Relaxed structures: PtSn

Biaxial strain was applied to PtSn in the (11-20) plane. Positive strain is tensile. The atoms and the rest of the lattice relaxed, so that the only stress is the imposed one.

PtSn (P63/mmc), relaxed in BEEF-vdW (VASP):
{"group": "P6_3/mmc", "cell": {"a": 4.211, "c": 5.563}, "sites": [["Pt", "2a", 0, 0, 0], ["Sn", "2c", "1/3", "2/3", 0.25]]}

PtSn (P63/mmc), +0.75% biaxial strain in the (11-20) plane, relaxed in r2SCAN (VASP):
{"group": "Cmcm", "cell": {"a": 4.104, "b": 7.227, "c": 5.523}, "sites": [["Pt", "4a", 0, 0, 0], ["Sn", "4c", 0, 0.3308, 0.25]]}

PtSn (P63/mmc), +0.75% biaxial strain in the (11-20) plane, relaxed in PBEsol (GPAW):
{"group": "Cmcm", "cell": {"a": 4.079, "b": 7.185, "c": 5.484}, "sites": [["Pt", "4a", 0, 0, 0], ["Sn", "4c", 0, 0.3307, 0.25]]}

PtSn (P63/mmc), +0.75% biaxial strain in the (11-20) plane, relaxed in BEEF-vdW (VASP):
{"group": "Cmcm", "cell": {"a": 4.172, "b": 7.348, "c": 5.604}, "sites": [["Pt", "4a", 0, 0, 0], ["Sn", "4c", 0, 0.3308, 0.25]]}

PtSn (P63/mmc), +1.5% biaxial strain in the (11-20) plane, relaxed in r2SCAN (VASP):
{"group": "Cmcm", "cell": {"a": 4.067, "b": 7.281, "c": 5.564}, "sites": [["Pt", "4a", 0, 0, 0], ["Sn", "4c", 0, 0.3284, 0.25]]}

PtSn (P63/mmc), +1.5% biaxial strain in the (11-20) plane, relaxed in PBEsol (GPAW):
{"group": "Cmcm", "cell": {"a": 4.04, "b": 7.239, "c": 5.525}, "sites": [["Pt", "4a", 0, 0, 0], ["Sn", "4c", 0, 0.3283, 0.25]]}

PtSn (P63/mmc), +1.5% biaxial strain in the (11-20) plane, relaxed in BEEF-vdW (VASP):
{"group": "Cmcm", "cell": {"a": 4.135, "b": 7.402, "c": 5.646}, "sites": [["Pt", "4a", 0, 0, 0], ["Sn", "4c", 0, 0.3284, 0.25]]}

PtSn (P63/mmc), +2.25% biaxial strain in the (11-20) plane, relaxed in r2SCAN (VASP):
{"group": "Cmcm", "cell": {"a": 4.029, "b": 7.335, "c": 5.605}, "sites": [["Pt", "4a", 0, 0, 0], ["Sn", "4c", 0, 0.3261, 0.25]]}

PtSn (P63/mmc), +2.25% biaxial strain in the (11-20) plane, relaxed in PBEsol (GPAW):
{"group": "Cmcm", "cell": {"a": 4.0, "b": 7.292, "c": 5.566}, "sites": [["Pt", "4a", 0, 0, 0], ["Sn", "4c", 0, 0.3258, 0.25]]}

PtSn (P63/mmc), +2.25% biaxial strain in the (11-20) plane, relaxed in BEEF-vdW (VASP):
{"group": "Cmcm", "cell": {"a": 4.097, "b": 7.457, "c": 5.688}, "sites": [["Pt", "4a", 0, 0, 0], ["Sn", "4c", 0, 0.3261, 0.25]]}

PtSn (P63/mmc), +2.25% biaxial strain in the (11-20) plane, other dimensions held, relaxed in r2SCAN (VASP):
{"group": "Cmcm", "cell": {"a": 4.142, "b": 7.335, "c": 5.605}, "sites": [["Pt", "4a", 0, 0, 0], ["Sn", "4c", 0, 0.3302, 0.25]]}

PtSn (P63/mmc), +2.25% biaxial strain in the (11-20) plane, other dimensions held, relaxed in PBEsol (GPAW):
{"group": "Cmcm", "cell": {"a": 4.117, "b": 7.292, "c": 5.566}, "sites": [["Pt", "4a", 0, 0, 0], ["Sn", "4c", 0, 0.3301, 0.25]]}

PtSn (P63/mmc), +2.25% biaxial strain in the (11-20) plane, other dimensions held, relaxed in BEEF-vdW (VASP):
{"group": "Cmcm", "cell": {"a": 4.211, "b": 7.457, "c": 5.688}, "sites": [["Pt", "4a", 0, 0, 0], ["Sn", "4c", 0, 0.3301, 0.25]]}
